Tetragonal PdCu2Si from first principles

This crystal was modelled from NiCu2Si (I4/mmm) by replacing Ni by Pd, then relaxing it anew from a structure of space group P4/mmm.

We optimised the atoms and lattice with plane-wave r2SCAN in VASP, keeping the symmetry. We then ran RPA@r2SCAN (VASP) on the result. For comparison we relaxed it with PBEsol (VASP) and the machine-learned potential PET-OMat-S.

Computing times, on virtual CPUs of a shared Intel Xeon server
Method | k-points | One run
r2SCAN (VASP) | 11×11×10 | not given
r2SCAN (GPAW) | 11×11×10 | 87 s on 6 CPUs
PBEsol (VASP) | 11×11×10 | not given
RPA@r2SCAN (VASP) | n/a | not given
PET-OMat-S | n/a | under 1 s on 1 CPU
One run is the wall time to compute the 4-atom cell from scratch, at fixed geometry with those k-points, plus any analysis of its bands, orbitals and charges, which differs between methods. The RPA's time for a cell covers about twenty starts of its program, on the primitive cell and several k-meshes, which count as one run.

A machine-learned potential finds that this structure, once disturbed, distorts and gains at least 42 meV per atom. The RPA's numerical error is about 5 meV per atom in a crystal with a clear gap and 15 in one without, or at times three times that, so it doesn't resolve smaller differences. The Fermi velocity is from interpolated bands, which at times puts it 10 to 20% too low. The density of states is a broadened average over interpolated bands, and can be 20% or more from the value at the Fermi level itself.

The crystal is tetragonal (P4/mmm). Its primitive cell in fractional coordinates:
a, b, c = 3.63, 3.63, 3.813 Å; α, β, γ = 90°, 90°, 90°
Si 0.5 0.5 0
Pd 0 0 0
Cu 0 0.5 0.5
Cu 0.5 0 0.5

At 0 K, PET-OMat-S finds it unstable, with imaginary vibration in a supercell of 32 atoms (down to 59i cm⁻¹). In r2SCAN another structure, of space group I-4m2, lies 19 meV/atom lower. In RPA@r2SCAN (VASP), at the r2SCAN geometry, another structure, of space group I-4m2, lies 24 meV/atom lower.

Property | Method and value
Formation energy (eV/atom) | r2SCAN gives −0.189, PBEsol gives −0.256, RPA@r2SCAN gives −0.192, PET-OMat-S gives −0.209
Volume per atom (Å³) | r2SCAN gives 12.56, PBEsol gives 12.40, PET-OMat-S gives 12.88
Bulk modulus (GPa) | PET-OMat-S gives 154
Density of states at E_F (states/eV per atom) | r2SCAN gives 0.37, PBEsol gives 0.40
Mean Fermi velocity (10⁵ m/s) | r2SCAN gives 8.0, PBEsol gives 7.4

It has no band gap in r2SCAN, and the states at the Fermi level are mainly Cu d and Pd d.